Computed properties of NbZnI4 (C2/m)

This crystal was modelled from VCdI4 (C2/m) by replacing V by Nb, then replacing Cd by Zn.

How was it computed?
The geometry is from r2SCAN+D3(BJ) (our DFT code, 500 eV cutoff) under symmetry constraints. Values from the hybrid HSE06+D3(BJ) (our DFT code) and rVV10 (our DFT code) follow a separate relaxation.

Computing times, on virtual CPUs of a shared AMD EPYC server
Method | k-points | One run
r2SCAN+D3(BJ) (our DFT code) | 10×6×10 | 3.2 min on 1 CPU
rVV10 (our DFT code) | 10×6×10 | 2.1 min on 1 CPU
r2SCAN+rVV10 (our DFT code) | 10×6×10 | 57 s on 2 CPUs
HISS (our DFT code) | 8×5×8 | 1.9 min on 8 CPUs
HSE06+D3(BJ) (our DFT code) | 8×5×8 | 75 s on 8 CPUs
One run is the wall time to compute the 6-atom cell from scratch, at fixed geometry with those k-points, plus any analysis of its bands, orbitals and charges, which differs between methods.

The formation energy's elemental references include the I2 molecule. HSE06+D3(BJ) (our DFT code): In tests on layered crystals, this functional made a layer's own lattice about 1% too small, and put the layers about 3% too close. HSE06+D3(BJ) tends to make a metal's bands too wide and its moments too large, so a GGA is often nearer to measurement. The density of states is a broadened average over interpolated bands, and can be 20% or more from the value at the Fermi level itself.

What does the calculation predict?
Property | r2SCAN+D3(BJ) | HSE06+D3(BJ) | rVV10
Formation energy (eV/atom) | −0.616 | −0.660 | −0.656
Volume per atom (Å³) | 31.69 | 29.31 | 32.78
Bulk modulus (GPa) | n/a | n/a | 22
Density of states at E_F (states/eV per atom) | 0.74 | 0.48 | 0.74

It has no band gap in r2SCAN+D3(BJ), and the states at the Fermi level are mainly Nb d. It has none in HISS or HSE06+D3(BJ) either. BEEF-vdW in the program VASP disagrees on the volume per atom, giving 35.78 Å³. The hybrid HISS in our DFT code disagrees on the density of states at E_F, giving 0.27 states/eV per atom. PBEsol+DMFT in the program w2dynamics has no result, as its moments came out too far above those with which the cell was relaxed.

What is known of its stability?
At 0 K, r2SCAN+D3(BJ) finds no imaginary vibration at the zone centre.

Where are the atoms?
data_NbZnI4
_symmetry_space_group_name_H-M 'C2/m'
_symmetry_Int_Tables_number 12
_cell_length_a 14.905
_cell_length_b 3.849
_cell_length_c 7.386
_cell_angle_alpha 90
_cell_angle_beta 116.16
_cell_angle_gamma 90
loop_
_atom_site_label
_atom_site_fract_x
_atom_site_fract_y
_atom_site_fract_z
Nb1 0 0.5 0.5
Zn1 0 0 0
I1 0.123 0 0.7883
I2 0.6197 0 0.297